Relaxed structures: BiInSb2Te6

In BiInSb2Te6 at 2 GPa, every Te atom was replaced by S or Se. Each began in the structure of BiInSb2Te6, and the atoms and the lattice relaxed at 2 GPa within its symmetry.

BiInSb2S6 (R3m), at 2 GPa, relaxed in PBE+D3(BJ):
{"group": "R3m", "cell": {"a": 3.872, "c": 52.377}, "sites": [["Bi", "3a", 0, 0, 0.7985], ["In", "3a", 0, 0, 0.7002], ["S", "3a", 0, 0, 0.0013], ["S", "3a", 0, 0, 0.103], ["S", "3a", 0, 0, 0.3898], ["S", "3a", 0, 0, 0.5015], ["S", "3a", 0, 0, 0.6074], ["S", "3a", 0, 0, 0.8957], ["Sb", "3a", 0, 0, 0.2017], ["Sb", "3a", 0, 0, 0.3009]]}

BiInSb2Se6 (R3m), at 2 GPa, relaxed in PBE+D3(BJ):
{"group": "R3m", "cell": {"a": 4.01, "c": 54.547}, "sites": [["Bi", "3a", 0, 0, 0.2013], ["In", "3a", 0, 0, 0.3], ["Sb", "3a", 0, 0, 0.6993], ["Sb", "3a", 0, 0, 0.7984], ["Se", "3a", 0, 0, 0.1032], ["Se", "3a", 0, 0, 0.3941], ["Se", "3a", 0, 0, 0.4984], ["Se", "3a", 0, 0, 0.6089], ["Se", "3a", 0, 0, 0.8977], ["Se", "3a", 0, 0, 0.9988]]}
